Relaxed structures: In3Cu5O4

Biaxial strain was applied to In3Cu5O4 in the (001) plane. Positive strain is tensile. Indices refer to the conventional cell of the ordered crystal (C2). The atoms and the rest of the lattice relaxed, so that the only stress is the imposed one.

In3Cu5O4 (C2), relaxed in r2SCAN (VASP):
{"group": "C2", "cell": {"a": 6.13, "b": 7.356, "c": 8.878, "beta": 96.69}, "sites": [["Cu", "2a", 0, 0.6296, 0], ["Cu", "2b", 0, 0.315, 0.5], ["Cu", "2b", 0, 0.8161, 0.5], ["Cu", "4c", 0.2106, 0.4976, 0.2728], ["In", "2a", 0, 0.2587, 0], ["In", "4c", 0.2028, 0.9953, 0.243], ["O", "4c", 0.2033, 0.7055, 0.1627], ["O", "4c", 0.2315, 0.2919, 0.3901]]}

In3Cu5O4 (C2), relaxed in PBEsol (VASP):
{"group": "C2", "cell": {"a": 6.002, "b": 7.403, "c": 8.779, "beta": 96.6}, "sites": [["Cu", "2a", 0, 0.6288, 0], ["Cu", "2b", 0, 0.315, 0.5], ["Cu", "2b", 0, 0.8132, 0.5], ["Cu", "4c", 0.2097, 0.4976, 0.272], ["In", "2a", 0, 0.2636, 0], ["In", "4c", 0.2027, 0.9966, 0.2437], ["O", "4c", 0.2041, 0.7062, 0.1649], ["O", "4c", 0.2305, 0.2892, 0.3846]]}

In3Cu5O4 (C2), -2% biaxial strain in the (001) plane, relaxed in r2SCAN (VASP):
{"group": "C2", "cell": {"a": 6.007, "b": 7.202, "c": 9.126, "beta": 96.07}, "sites": [["Cu", "2a", 0, 0.639, 0], ["Cu", "2b", 0, 0.3038, 0.5], ["Cu", "2b", 0, 0.8057, 0.5], ["Cu", "4c", 0.2071, 0.4978, 0.2778], ["In", "2a", 0, 0.2619, 0], ["In", "4c", 0.2011, 0.0041, 0.2342], ["O", "4c", 0.1905, 0.7084, 0.169], ["O", "4c", 0.2322, 0.2844, 0.388]]}

In3Cu5O4 (C2), -2% biaxial strain in the (001) plane, relaxed in PBEsol (VASP):
{"group": "C2", "cell": {"a": 5.874, "b": 7.255, "c": 9.059, "beta": 96.33}, "sites": [["Cu", "2a", 0, 0.6369, 0], ["Cu", "2b", 0, 0.3057, 0.5], ["Cu", "2b", 0, 0.8053, 0.5], ["Cu", "4c", 0.2067, 0.4977, 0.2761], ["In", "2a", 0, 0.2655, 0], ["In", "4c", 0.1995, 0.0033, 0.2357], ["O", "4c", 0.1926, 0.7085, 0.17], ["O", "4c", 0.2301, 0.2838, 0.3831]]}

In3Cu5O4 (C2), -1% biaxial strain in the (001) plane, relaxed in r2SCAN (VASP):
{"group": "C2", "cell": {"a": 6.069, "b": 7.276, "c": 9.063, "beta": 96.6}, "sites": [["Cu", "2a", 0, 0.6373, 0], ["Cu", "2b", 0, 0.3137, 0.5], ["Cu", "2b", 0, 0.8136, 0.5], ["Cu", "4c", 0.2099, 0.4971, 0.2744], ["In", "2a", 0, 0.2583, 0], ["In", "4c", 0.2034, 0.9972, 0.2429], ["O", "4c", 0.2004, 0.7042, 0.1633], ["O", "4c", 0.2311, 0.2901, 0.39]]}

In3Cu5O4 (C2), -1% biaxial strain in the (001) plane, relaxed in PBEsol (VASP):
{"group": "C2", "cell": {"a": 5.934, "b": 7.329, "c": 8.927, "beta": 96.52}, "sites": [["Cu", "2a", 0, 0.6317, 0], ["Cu", "2b", 0, 0.3121, 0.5], ["Cu", "2b", 0, 0.8105, 0.5], ["Cu", "4c", 0.2081, 0.4976, 0.2733], ["In", "2a", 0, 0.2633, 0], ["In", "4c", 0.2015, 0.9992, 0.2412], ["O", "4c", 0.199, 0.7072, 0.1669], ["O", "4c", 0.2301, 0.2872, 0.3838]]}

In3Cu5O4 (C2), +1% biaxial strain in the (001) plane, relaxed in r2SCAN (VASP):
{"group": "C2", "cell": {"a": 6.193, "b": 7.423, "c": 8.747, "beta": 96.82}, "sites": [["Cu", "2a", 0, 0.629, 0], ["Cu", "2b", 0, 0.3168, 0.5], ["Cu", "2b", 0, 0.8171, 0.5], ["Cu", "4c", 0.2114, 0.4975, 0.2727], ["In", "2a", 0, 0.26, 0], ["In", "4c", 0.2022, 0.9929, 0.2432], ["O", "4c", 0.206, 0.7049, 0.1624], ["O", "4c", 0.2318, 0.2932, 0.3914]]}

In3Cu5O4 (C2), +1% biaxial strain in the (001) plane, relaxed in PBEsol (VASP):
{"group": "C2", "cell": {"a": 6.056, "b": 7.477, "c": 8.632, "beta": 96.61}, "sites": [["Cu", "2a", 0, 0.6278, 0], ["Cu", "2b", 0, 0.3156, 0.5], ["Cu", "2b", 0, 0.8135, 0.5], ["Cu", "4c", 0.2105, 0.4976, 0.2716], ["In", "2a", 0, 0.2657, 0], ["In", "4c", 0.2019, 0.9951, 0.2439], ["O", "4c", 0.2068, 0.7061, 0.1649], ["O", "4c", 0.231, 0.29, 0.3847]]}

In3Cu5O4 (C2), +2% biaxial strain in the (001) plane, relaxed in r2SCAN (VASP):
{"group": "C2", "cell": {"a": 6.255, "b": 7.496, "c": 8.609, "beta": 96.96}, "sites": [["Cu", "2a", 0, 0.6306, 0], ["Cu", "2b", 0, 0.3177, 0.5], ["Cu", "2b", 0, 0.8169, 0.5], ["Cu", "4c", 0.2127, 0.4974, 0.2735], ["In", "2a", 0, 0.2623, 0], ["In", "4c", 0.2009, 0.9907, 0.243], ["O", "4c", 0.2085, 0.7043, 0.1629], ["O", "4c", 0.2321, 0.2939, 0.3926]]}

In3Cu5O4 (C2), +2% biaxial strain in the (001) plane, relaxed in PBEsol (VASP):
{"group": "C2", "cell": {"a": 6.116, "b": 7.551, "c": 8.477, "beta": 96.65}, "sites": [["Cu", "2a", 0, 0.6276, 0], ["Cu", "2b", 0, 0.3157, 0.5], ["Cu", "2b", 0, 0.8134, 0.5], ["Cu", "4c", 0.2117, 0.4977, 0.2717], ["In", "2a", 0, 0.268, 0], ["In", "4c", 0.2008, 0.9936, 0.2436], ["O", "4c", 0.2094, 0.7059, 0.1651], ["O", "4c", 0.2315, 0.2906, 0.3852]]}

In3Cu5O4 (C2), +2% biaxial strain in the (001) plane, other dimensions held, relaxed in r2SCAN (VASP):
{"group": "C2", "cell": {"a": 6.255, "b": 7.496, "c": 8.893, "beta": 96.82}, "sites": [["Cu", "2a", 0, 0.6487, 0], ["Cu", "2b", 0, 0.3194, 0.5], ["Cu", "2b", 0, 0.8185, 0.5], ["Cu", "4c", 0.2126, 0.4953, 0.273], ["In", "2a", 0, 0.2614, 0], ["In", "4c", 0.2019, 0.9856, 0.2472], ["O", "4c", 0.2088, 0.6976, 0.16], ["O", "4c", 0.232, 0.2976, 0.395]]}

In3Cu5O4 (C2), +2% biaxial strain in the (001) plane, other dimensions held, relaxed in PBEsol (VASP):
{"group": "C2", "cell": {"a": 6.116, "b": 7.551, "c": 8.778, "beta": 96.75}, "sites": [["Cu", "2a", 0, 0.6489, 0], ["Cu", "2b", 0, 0.3163, 0.5], ["Cu", "2b", 0, 0.815, 0.5], ["Cu", "4c", 0.2136, 0.4946, 0.2716], ["In", "2a", 0, 0.2707, 0], ["In", "4c", 0.2037, 0.9893, 0.2481], ["O", "4c", 0.213, 0.6976, 0.1615], ["O", "4c", 0.2309, 0.2931, 0.3883]]}
